Relaxed structures: Li3LaAs2

Films of Li3LaAs2 with (10-10) faces were cut to different thicknesses. Each has the bulk's composition, and bare surfaces. The in-plane lattice was held at the bulk's, and all atoms relaxed.

The (10-10) surface of Li3LaAs2 (P-3m1), 7.5 Å film, relaxed in HSE06:
12
Lattice="4.3354 0 0 0 7.0365 0 0 0 19.2214" pbc="T T F"
Li 0 0.728 6.427
As 0 5.394 6.751
La 2.168 3.723 7.825
Li 2.168 6.779 7.754
As 0 1.679 8.774
Li 0 6.083 9.175
Li 2.168 0.954 10.046
As 2.168 5.358 10.447
La 0 3.314 11.396
Li 0 0.258 11.468
As 2.168 1.642 12.47
Li 2.168 6.309 12.794

The (10-10) surface of Li3LaAs2 (P-3m1), 7.5 Å film, relaxed in PBEsol:
12
Lattice="4.3085 0 0 0 6.9602 0 0 0 19.2214" pbc="T T F"
Li 0 0.759 6.404
As 0 5.341 6.773
Li 2.154 6.726 7.749
La 2.154 3.676 7.841
As 0 1.67 8.779
Li 0 6.011 9.184
Li 2.154 0.949 10.038
As 2.154 5.29 10.442
La 0 3.285 11.38
Li 0 0.235 11.473
As 2.154 1.619 12.448
Li 2.154 6.201 12.818

The (10-10) surface of Li3LaAs2 (P-3m1), 7.5 Å film, relaxed in r2SCAN:
12
Lattice="4.3487 0 0 0 7.0613 0 0 0 19.2214" pbc="T T F"
Li 0 0.722 6.421
As 0 5.406 6.756
Li 2.174 6.788 7.746
La 2.174 3.727 7.817
As 0 1.684 8.774
Li 0 6.107 9.176
Li 2.174 0.954 10.045
As 2.174 5.378 10.447
La 0 3.334 11.405
Li 0 0.274 11.475
As 2.174 1.655 12.465
Li 2.174 6.339 12.801

The (10-10) surface of Li3LaAs2 (P-3m1), 7.5 Å film, relaxed in r2SCAN+D3(BJ):
12
Lattice="4.3109 0 0 0 7.004 0 0 0 19.2214" pbc="T T F"
Li 0 0.745 6.412
As 0 5.38 6.75
La 2.155 3.698 7.815
Li 2.155 6.758 7.759
As 0 1.666 8.779
Li 0 6.056 9.172
Li 2.155 0.948 10.05
As 2.155 5.338 10.442
La 0 3.306 11.407
Li 0 0.246 11.462
As 2.155 1.624 12.472
Li 2.155 6.259 12.809

The (10-10) surface of Li3LaAs2 (P-3m1), 11.2 Å film, relaxed in HSE06:
18
Lattice="4.3354 0 0 0 7.0365 0 0 0 22.9542" pbc="T T F"
Li 0 0.763 6.456
As 0 5.424 6.696
La 2.168 3.743 7.769
Li 2.168 6.799 7.774
As 0 1.733 8.833
Li 0 6.117 9.089
Li 2.168 1.02 10.118
As 2.168 5.386 10.326
Li 0 0 11.477
La 0 3.518 11.477
As 2.168 1.65 12.628
Li 2.168 6.016 12.836
Li 0 0.919 13.865
As 0 5.304 14.121
Li 2.168 0.237 15.18
La 2.168 3.294 15.186
As 0 1.613 16.258
Li 0 6.273 16.498

The (10-10) surface of Li3LaAs2 (P-3m1), 11.2 Å film, relaxed in PBEsol:
18
Lattice="4.3085 0 0 0 6.9602 0 0 0 22.9542" pbc="T T F"
Li 0 0.794 6.444
As 0 5.37 6.73
La 2.154 3.694 7.791
Li 2.154 6.753 7.792
As 0 1.729 8.852
Li 0 6.042 9.111
Li 2.154 1.025 10.133
As 2.154 5.32 10.328
Li 0 0 11.477
La 0 3.48 11.477
As 2.154 1.641 12.626
Li 2.154 5.936 12.821
Li 0 0.918 13.844
As 0 5.231 14.103
Li 2.154 0.207 15.162
La 2.154 3.266 15.163
As 0 1.59 16.225
Li 0 6.166 16.51

The (10-10) surface of Li3LaAs2 (P-3m1), 11.2 Å film, relaxed in r2SCAN:
18
Lattice="4.3487 0 0 0 7.0613 0 0 0 22.9542" pbc="T T F"
Li 0 0.757 6.443
As 0 5.435 6.694
La 2.174 3.746 7.753
Li 2.174 6.809 7.763
As 0 1.736 8.827
Li 0 6.139 9.083
Li 2.174 1.02 10.116
As 2.174 5.403 10.32
Li 0 0 11.477
La 0 3.531 11.477
As 2.174 1.659 12.634
Li 2.174 6.042 12.838
Li 0 0.923 13.871
As 0 5.325 14.127
Li 2.174 0.253 15.192
La 2.174 3.316 15.201
As 0 1.627 16.26
Li 0 6.304 16.511

The (10-10) surface of Li3LaAs2 (P-3m1), 11.2 Å film, relaxed in r2SCAN+D3(BJ):
18
Lattice="4.3109 0 0 0 7.004 0 0 0 22.9542" pbc="T T F"
Li 0 0.78 6.451
As 0 5.41 6.705
La 2.155 3.718 7.765
Li 2.155 6.781 7.794
As 0 1.721 8.844
Li 0 6.092 9.097
Li 2.155 1.014 10.131
As 2.155 5.368 10.325
Li 0 0 11.477
La 0 3.502 11.477
As 2.155 1.636 12.629
Li 2.155 5.99 12.824
Li 0 0.912 13.857
As 0 5.283 14.11
Li 2.155 0.224 15.16
La 2.155 3.286 15.189
As 0 1.594 16.249
Li 0 6.224 16.504

The (10-10) surface of Li3LaAs2 (P-3m1), 14.9 Å film, relaxed in HSE06:
24
Lattice="4.3354 0 0 0 7.0365 0 0 0 26.687" pbc="T T F"
Li 0 0.773 6.447
As 0 5.436 6.682
La 2.168 3.753 7.746
Li 2.168 6.81 7.772
As 0 1.745 8.826
Li 0 6.132 9.081
Li 2.168 1.026 10.136
As 2.168 5.391 10.292
La 0 3.523 11.453
Li 0 7.029 11.518
As 2.168 1.685 12.686
Li 2.168 6.051 12.748
Li 0 0.986 13.939
As 0 5.352 14.001
Li 2.168 0.008 15.169
La 2.168 3.514 15.234
As 0 1.646 16.395
Li 0 6.01 16.552
Li 2.168 0.904 17.606
As 2.168 5.291 17.861
Li 0 0.226 18.915
La 0 3.284 18.941
As 2.168 1.601 20.005
Li 2.168 6.264 20.24

The (10-10) surface of Li3LaAs2 (P-3m1), 14.9 Å film, relaxed in PBEsol:
24
Lattice="4.3085 0 0 0 6.9602 0 0 0 26.687" pbc="T T F"
Li 0 0.808 6.442
As 0 5.388 6.728
La 2.154 3.709 7.779
Li 2.154 6.771 7.801
As 0 1.746 8.852
Li 0 6.063 9.116
Li 2.154 1.034 10.162
As 2.154 5.325 10.307
La 0 3.487 11.463
Li 0 6.959 11.536
As 2.154 1.677 12.693
Li 2.154 5.969 12.75
Li 0 0.992 13.937
As 0 5.283 13.994
Li 2.154 0.002 15.151
La 2.154 3.474 15.224
As 0 1.635 16.38
Li 0 5.926 16.525
Li 2.154 0.897 17.571
As 2.154 5.214 17.835
Li 0 0.189 18.886
La 0 3.251 18.908
As 2.154 1.572 19.959
Li 2.154 6.153 20.245

The (10-10) surface of Li3LaAs2 (P-3m1), 14.9 Å film, relaxed in r2SCAN:
24
Lattice="4.3487 0 0 0 7.0613 0 0 0 26.687" pbc="T T F"
Li 0 0.77 6.426
As 0 5.45 6.674
La 2.174 3.759 7.724
Li 2.174 6.823 7.753
As 0 1.751 8.813
Li 0 6.157 9.069
Li 2.174 1.026 10.126
As 2.174 5.407 10.28
La 0 3.534 11.446
Li 0 7.053 11.52
As 2.174 1.691 12.685
Li 2.174 6.072 12.742
Li 0 0.99 13.945
As 0 5.371 14.002
Li 2.174 0.009 15.168
La 2.174 3.528 15.241
As 0 1.654 16.407
Li 0 6.035 16.561
Li 2.174 0.904 17.618
As 2.174 5.31 17.874
Li 0 0.238 18.934
La 0 3.303 18.963
As 2.174 1.611 20.013
Li 2.174 6.292 20.261

The (10-10) surface of Li3LaAs2 (P-3m1), 14.9 Å film, relaxed in r2SCAN+D3(BJ):
24
Lattice="4.3109 0 0 0 7.004 0 0 0 26.687" pbc="T T F"
Li 0 0.792 6.45
As 0 5.425 6.702
La 2.155 3.731 7.752
Li 2.155 6.794 7.801
As 0 1.735 8.846
Li 0 6.111 9.099
Li 2.155 1.021 10.157
As 2.155 5.373 10.302
La 0 3.506 11.46
Li 0 6.996 11.532
As 2.155 1.67 12.691
Li 2.155 6.026 12.749
Li 0 0.978 13.938
As 0 5.334 13.996
Li 2.155 0.008 15.155
La 2.155 3.498 15.227
As 0 1.631 16.385
Li 0 5.983 16.53
Li 2.155 0.894 17.588
As 2.155 5.269 17.841
Li 0 0.21 18.886
La 0 3.274 18.935
As 2.155 1.579 19.985
Li 2.155 6.212 20.237

The (10-10) surface of Li3LaAs2 (P-3m1), 18.7 Å film, relaxed in HSE06:
30
Lattice="4.3354 0 0 0 7.0365 0 0 0 30.4198" pbc="T T F"
Li 0 0.778 6.435
As 0 5.442 6.672
La 2.168 3.758 7.734
Li 2.168 6.816 7.761
As 0 1.75 8.815
Li 0 6.139 9.072
Li 2.168 1.028 10.128
As 2.168 5.395 10.28
La 0 3.526 11.438
Li 0 7.028 11.52
As 2.168 1.689 12.683
Li 2.168 6.063 12.74
Li 0 0.992 13.958
As 0 5.356 13.968
Li 2.168 0 15.21
La 2.168 3.518 15.21
As 0 1.68 16.451
Li 0 6.045 16.462
Li 2.168 0.974 17.68
As 2.168 5.347 17.737
Li 0 0.008 18.9
La 0 3.511 18.982
As 2.168 1.642 20.139
Li 2.168 6.009 20.292
Li 0 0.898 21.348
As 0 5.286 21.604
Li 2.168 0.22 22.658
La 2.168 3.278 22.685
As 0 1.595 23.748
Li 0 6.258 23.985

The (10-10) surface of Li3LaAs2 (P-3m1), 18.7 Å film, relaxed in PBEsol:
30
Lattice="4.3085 0 0 0 6.9602 0 0 0 30.4198" pbc="T T F"
Li 0 0.831 6.441
As 0 5.412 6.731
La 2.154 3.732 7.78
Li 2.154 6.796 7.803
As 0 1.767 8.851
Li 0 6.086 9.12
Li 2.154 1.05 10.166
As 2.154 5.343 10.308
Li 0 0.012 11.548
La 0 3.5 11.46
As 2.154 1.691 12.698
Li 2.154 5.99 12.756
Li 0 1.002 13.968
As 0 5.291 13.975
Li 2.154 0 15.21
La 2.154 3.48 15.21
As 0 1.669 16.445
Li 0 5.958 16.452
Li 2.154 0.97 17.664
As 2.154 5.27 17.722
Li 0 6.949 18.871
La 0 3.46 18.96
As 2.154 1.617 20.112
Li 2.154 5.91 20.254
Li 0 0.875 21.3
As 0 5.193 21.568
Li 2.154 0.164 22.617
La 2.154 3.228 22.64
As 0 1.549 23.689
Li 0 6.13 23.979

The (10-10) surface of Li3LaAs2 (P-3m1), 18.7 Å film, relaxed in r2SCAN:
30
Lattice="4.3487 0 0 0 7.0613 0 0 0 30.4198" pbc="T T F"
Li 0 0.775 6.408
As 0 5.456 6.659
La 2.174 3.764 7.707
Li 2.174 6.827 7.737
As 0 1.756 8.796
Li 0 6.164 9.055
Li 2.174 1.026 10.112
As 2.174 5.413 10.263
La 0 3.537 11.424
Li 0 7.052 11.514
As 2.174 1.696 12.676
Li 2.174 6.086 12.73
Li 0 0.993 13.956
As 0 5.375 13.964
Li 2.174 0 15.21
La 2.174 3.531 15.21
As 0 1.687 16.456
Li 0 6.068 16.463
Li 2.174 0.976 17.69
As 2.174 5.366 17.744
Li 0 0.01 18.906
La 0 3.525 18.996
As 2.174 1.649 20.156
Li 2.174 6.035 20.307
Li 0 0.897 21.365
As 0 5.305 21.624
Li 2.174 0.234 22.683
La 2.174 3.298 22.713
As 0 1.606 23.761
Li 0 6.286 24.012

The (10-10) surface of Li3LaAs2 (P-3m1), 18.7 Å film, relaxed in r2SCAN+D3(BJ):
30
Lattice="4.3109 0 0 0 7.004 0 0 0 30.4198" pbc="T T F"
Li 0 0.793 6.45
As 0 5.427 6.703
La 2.155 3.732 7.752
Li 2.155 6.796 7.802
As 0 1.736 8.846
Li 0 6.113 9.102
Li 2.155 1.019 10.16
As 2.155 5.375 10.301
La 0 3.507 11.455
Li 0 6.993 11.543
As 2.155 1.674 12.698
Li 2.155 6.037 12.751
Li 0 0.982 13.966
As 0 5.338 13.973
Li 2.155 0 15.21
La 2.155 3.502 15.21
As 0 1.666 16.446
Li 0 6.022 16.453
Li 2.155 0.967 17.669
As 2.155 5.331 17.722
Li 0 0.011 18.876
La 0 3.497 18.965
As 2.155 1.629 20.118
Li 2.155 5.985 20.26
Li 0 0.891 21.318
As 0 5.268 21.574
Li 2.155 0.208 22.618
La 2.155 3.272 22.668
As 0 1.577 23.717
Li 0 6.211 23.97
